Relaxed structures: RhCu3

Films of RhCu3 with (100) faces were cut to different thicknesses. Each has the bulk's composition, and bare surfaces. The in-plane lattice was held at the bulk's, and all atoms relaxed.

RhCu3 (I4/mmm), relaxed in r2SCAN+SOC:
{"group": "I4/mmm", "cell": {"a": 3.688, "c": 7.147}, "sites": [["Cu", "2b", 0, 0, 0.5], ["Cu", "4d", 0, 0.5, 0.25], ["Rh", "2a", 0, 0, 0]]}

The (100) surface of RhCu3 (I4/mmm), 3.7 Å film, relaxed in r2SCAN:
8
Lattice="3.6834 0 0 0 7.163 0 0 0 14.8329" pbc="T T F"
Cu 1.842 0 6.478
Cu 0 1.841 6.549
Cu 0 5.322 6.549
Rh 1.842 3.582 6.62
Rh 0 0 8.213
Cu 1.842 1.74 8.284
Cu 1.842 5.423 8.284
Cu 0 3.582 8.355

The (100) surface of RhCu3 (I4/mmm), 3.7 Å film, relaxed in PBEsol:
8
Lattice="3.6658 0 0 0 7.1416 0 0 0 14.8329" pbc="T T F"
Cu 1.833 0 6.481
Cu 0 1.836 6.549
Cu 0 5.306 6.549
Rh 1.833 3.571 6.624
Rh 0 0 8.209
Cu 1.833 1.735 8.284
Cu 1.833 5.407 8.284
Cu 0 3.571 8.352

The (100) surface of RhCu3 (I4/mmm), 3.7 Å film, relaxed in r2SCAN+SOC:
8
Lattice="3.6882 0 0 0 7.1473 0 0 0 14.8329" pbc="T T F"
Cu 1.844 0 6.484
Cu 0 1.833 6.549
Cu 0 5.314 6.549
Rh 1.844 3.574 6.612
Rh 0 0 8.221
Cu 1.844 1.74 8.284
Cu 0 3.574 8.349
Cu 1.844 5.407 8.284

The (100) surface of RhCu3 (I4/mmm), 5.5 Å film, relaxed in r2SCAN:
12
Lattice="3.6834 0 0 0 7.163 0 0 0 16.6658" pbc="T T F"
Rh 1.842 3.582 6.465
Cu 1.842 0 6.571
Cu 0 1.808 6.559
Cu 0 5.355 6.559
Rh 0 0 8.333
Cu 1.842 1.839 8.333
Cu 0 3.582 8.333
Cu 1.842 5.324 8.333
Cu 1.842 0 10.094
Cu 0 1.808 10.107
Cu 0 5.355 10.107
Rh 1.842 3.582 10.201

The (100) surface of RhCu3 (I4/mmm), 5.5 Å film, relaxed in PBEsol:
12
Lattice="3.6658 0 0 0 7.1416 0 0 0 16.6658" pbc="T T F"
Rh 1.833 3.571 6.485
Cu 1.833 0 6.573
Cu 0 1.8 6.56
Cu 0 5.341 6.56
Rh 0 0 8.333
Cu 1.833 1.822 8.333
Cu 0 3.571 8.333
Cu 1.833 5.319 8.333
Cu 1.833 0 10.092
Cu 0 1.8 10.106
Cu 0 5.341 10.106
Rh 1.833 3.571 10.181

The (100) surface of RhCu3 (I4/mmm), 5.5 Å film, relaxed in r2SCAN+SOC:
12
Lattice="3.6882 0 0 0 7.1473 0 0 0 16.6658" pbc="T T F"
Rh 1.844 3.574 6.462
Cu 1.844 0 6.571
Cu 0 1.804 6.557
Cu 0 5.343 6.557
Rh 0 0 8.333
Cu 1.844 1.836 8.333
Cu 0 3.574 8.333
Cu 1.844 5.311 8.333
Cu 1.844 0 10.095
Cu 0 1.804 10.109
Cu 0 5.343 10.109
Rh 1.844 3.574 10.204

The (100) surface of RhCu3 (I4/mmm), 7.3 Å film, relaxed in r2SCAN:
16
Lattice="3.6834 0 0 0 7.163 0 0 0 18.4987" pbc="T T F"
Cu 1.842 0 6.527
Cu 0 1.832 6.546
Rh 1.842 3.582 6.518
Cu 0 5.331 6.546
Rh 0 0 8.267
Cu 1.842 1.807 8.325
Cu 1.842 5.356 8.325
Cu 0 3.582 8.365
Cu 1.842 0 10.133
Cu 0 1.775 10.173
Rh 1.842 3.582 10.231
Cu 0 5.388 10.173
Rh 0 0 11.98
Cu 1.842 1.749 11.953
Cu 0 3.582 11.971
Cu 1.842 5.414 11.953

The (100) surface of RhCu3 (I4/mmm), 7.3 Å film, relaxed in PBEsol:
16
Lattice="3.6658 0 0 0 7.1416 0 0 0 18.4987" pbc="T T F"
Cu 1.833 0 6.539
Rh 1.833 3.571 6.537
Cu 0 1.823 6.553
Cu 0 5.319 6.553
Rh 0 0 8.276
Cu 1.833 1.798 8.331
Cu 1.833 5.343 8.331
Cu 0 3.571 8.366
Cu 1.833 0 10.133
Cu 0 1.773 10.168
Rh 1.833 3.571 10.223
Cu 0 5.369 10.168
Cu 1.833 1.748 11.946
Cu 1.833 5.393 11.946
Rh 0 0 11.962
Cu 0 3.571 11.96

The (100) surface of RhCu3 (I4/mmm), 7.3 Å film, relaxed in r2SCAN+SOC:
16
Lattice="3.6882 0 0 0 7.1473 0 0 0 18.4987" pbc="T T F"
Cu 1.844 0 6.526
Cu 0 1.827 6.543
Rh 1.844 3.574 6.514
Cu 0 5.32 6.543
Rh 0 0 8.268
Cu 1.844 1.804 8.324
Cu 1.844 5.344 8.324
Cu 0 3.574 8.363
Cu 1.844 0 10.136
Cu 0 1.77 10.175
Rh 1.844 3.574 10.231
Cu 0 5.377 10.175
Rh 0 0 11.985
Cu 1.844 1.747 11.956
Cu 0 3.574 11.972
Cu 1.844 5.401 11.956
